Relaxed structures: MnSi

One point defect at a time was put into MnSi: Si vacancy; Mn-on-Si antisite; Si-on-Mn antisite. The perfect cell has 32 atoms. Its lattice was held, and the atoms relaxed.

A neutral Si vacancy in MnSi (P213), 32-atom cell, spin-polarized, relaxed in PBEsol:
{"group": "R3", "cell": {"a": 12.644, "c": 7.743}, "sites": [["Mn", "3a", 0, 0, 0.3819], ["Mn", "9b", 0.0456, 0.7033, 0.205], ["Mn", "9b", 0.0482, 0.2054, 0.2052], ["Mn", "9b", 0.1265, 0.0099, 0.8731], ["Mn", "9b", 0.1592, 0.4541, 0.205], ["Mn", "9b", 0.1659, 0.3335, 0.7209], ["Si", "9b", 0.0198, 0.3854, 0.6343], ["Si", "9b", 0.0211, 0.8853, 0.6342], ["Si", "9b", 0.0316, 0.8152, 0.9721], ["Si", "9b", 0.1665, 0.8329, 0.4297], ["Si", "9b", 0.1879, 0.7179, 0.9615]]}

A neutral Mn-on-Si antisite in MnSi (P213), 32-atom cell, spin-polarized, relaxed in PBEsol (doubtful):
{"group": "R3", "cell": {"a": 12.644, "c": 7.743}, "sites": [["Mn", "3a", 0, 0, 0.1008], ["Mn", "3a", 0, 0, 0.3977], ["Mn", "9b", 0.0008, 0.4994, 0.3855], ["Mn", "9b", 0.0453, 0.7035, 0.2044], ["Mn", "9b", 0.0464, 0.1997, 0.2006], ["Mn", "9b", 0.1292, 0.0093, 0.8728], ["Mn", "9b", 0.1604, 0.455, 0.2043], ["Si", "9b", 0.0016, 0.5004, 0.0938], ["Si", "9b", 0.0184, 0.3845, 0.6337], ["Si", "9b", 0.0205, 0.8842, 0.6376], ["Si", "9b", 0.0304, 0.8142, 0.9699], ["Si", "9b", 0.1874, 0.7175, 0.9646]]}

A neutral Si-on-Mn antisite in MnSi (P213), 32-atom cell, spin-polarized, relaxed in PBEsol:
{"group": "R3", "cell": {"a": 12.644, "c": 7.743}, "sites": [["Mn", "9b", 0.0464, 0.2019, 0.7013], ["Mn", "9b", 0.0465, 0.7037, 0.7017], ["Mn", "9b", 0.1302, 0.0089, 0.3711], ["Mn", "9b", 0.1647, 0.4622, 0.702], ["Mn", "9b", 0.1664, 0.3356, 0.2185], ["Si", "3a", 0, 0, 0.5926], ["Si", "3a", 0, 0, 0.911], ["Si", "9b", 0.001, 0.4991, 0.5919], ["Si", "9b", 0.0177, 0.3825, 0.1347], ["Si", "9b", 0.0198, 0.8765, 0.1493], ["Si", "9b", 0.0319, 0.8132, 0.4676], ["Si", "9b", 0.1837, 0.722, 0.4606]]}
